Crystal record: FeCoSi4 (Cmce)

The starting structure is that of FeSi2 (Cmce), with the Fe on one of its sites replaced by Co.

Method
VASP relaxed the atoms and the lattice in PBE, with PBE PAW potentials (Si, Fe_pv, Co), a 520 eV cutoff, Gaussian smearing of 0.1 eV and 4×4×4 k-points along the computed cell's own vectors. The spins are collinear and spin–orbit coupling is left out, so no moment has an orbital part. An atom's moment is the part within a sphere round it, so the atoms' moments needn't add up to the cell's.

Computing times, on virtual CPUs of a shared server
Method | k-points | Work | Runs | Total CPU time
PBE (VASP) | 4×4×4 | 1 cell of 24 atoms, relaxed | 5 | 5.9 h
A total includes any relaxation, mostly from another method's geometry, and further runs for band edges, spin states, other properties or references, whose cells and meshes can differ.

The PBE formation energy is against the pure elements, each relaxed by the same method, and has no fitted corrections. In a test on known compounds, such values lay typically 0.05 eV per atom from measured enthalpies, and over 0.18 in one case of ten. It doesn't show whether the crystal is stable against other compounds.

Structure
The crystal is orthorhombic (Cmce). Its 24-atom cell in fractional coordinates:
a, b, c = 6.373, 6.373, 7.799 Å; α, β, γ = 90°, 90°, 74.93°
Si 0.5906 0.6618 0.7319
Si 0.9094 0.8382 0.2319
Si 0.8382 0.9094 0.7681
Si 0.6618 0.5906 0.2681
Si 0.4094 0.3382 0.2681
Si 0.0906 0.1618 0.7681
Si 0.1618 0.0906 0.2319
Si 0.3382 0.4094 0.7319
Si 0.8579 0.3951 0.5388
Si 0.6421 0.1049 0.0388
Si 0.1049 0.6421 0.9612
Si 0.3951 0.8579 0.4612
Si 0.1421 0.6049 0.4612
Si 0.3579 0.8951 0.9612
Si 0.8951 0.3579 0.0388
Si 0.6049 0.1421 0.5388
Fe 0.7926 0.2074 0.2982
Fe 0.7074 0.2926 0.7982
Fe 0.2926 0.7074 0.2018
Fe 0.2074 0.7926 0.7018
Co 0.7247 0.7247 0
Co 0.7753 0.7753 0.5
Co 0.2753 0.2753 0
Co 0.2247 0.2247 0.5

Spin moments in μB, in the same order of atoms:
PBE: 0.00 0.00 0.00 0.00 0.00 0.00 0.00 0.00 0.00 0.00 0.00 0.00 0.00 0.00 0.00 0.00 0.00 0.00 0.00 0.00 0.00 0.00 0.00 0.00

Results
Net spin moment of the 24-atom cell: PBE gives 0.02 μB
Formation energy: PBE gives −0.396 eV/atom
Volume: PBE gives 12.74 Å³ per atom

In PBE the state given has no atom with a moment of 0.1 μB or more, and no gap or one of under 0.1 eV. Its spins started with sizes of 3 μB on Fe and 2.5 μB on Co. The crystal was first relaxed from a start with parallel spins, and two other patterns of signs were then tried at that geometry. Both ended with much the same moments as the first. An order that wasn't tried may lie lower. The relaxation kept the symmetry of the atoms and their starting spins. Any distortions of under 0.02 Å were then averaged out.